Relaxed structures: LaRu3Si2

Biaxial strain was applied to LaRu3Si2 in the (0001) plane. Positive strain is tensile. Indices refer to the conventional cell of the ordered crystal (P6/mmm). The atoms and the rest of the lattice relaxed, so that the only stress is the imposed one.

LaRu3Si2 (P6/mmm), +1.5% biaxial strain in the (0001) plane, relaxed in PBEsol (Quantum ESPRESSO) (doubtful):
{"group": "P6/mmm", "cell": {"a": 5.693, "c": 3.513}, "sites": [["La", "1a", 0, 0, 0], ["Ru", "3g", 0, 0.5, 0.5], ["Si", "2c", "1/3", "2/3", 0]]}

LaRu3Si2 (P6/mmm), +3% biaxial strain in the (0001) plane, relaxed in PBEsol (Quantum ESPRESSO) (doubtful):
{"group": "P6/mmm", "cell": {"a": 5.778, "c": 3.423}, "sites": [["La", "1a", 0, 0, 0], ["Ru", "3g", 0, 0.5, 0.5], ["Si", "2c", "1/3", "2/3", 0]]}

LaRu3Si2 (P6/mmm), +4.5% biaxial strain in the (0001) plane, relaxed in PBEsol (Quantum ESPRESSO) (doubtful):
{"group": "P6/mmm", "cell": {"a": 5.862, "c": 3.319}, "sites": [["La", "1a", 0, 0, 0], ["Ru", "3g", 0, 0.5, 0.5], ["Si", "2c", "1/3", "2/3", 0]]}

LaRu3Si2 (P6/mmm), +4.5% biaxial strain in the (0001) plane, other dimensions held, relaxed in PBEsol (Quantum ESPRESSO):
{"group": "P6/mmm", "cell": {"a": 5.862, "c": 3.593}, "sites": [["La", "1a", 0, 0, 0], ["Ru", "3g", 0, 0.5, 0.5], ["Si", "2c", "1/3", "2/3", 0]]}
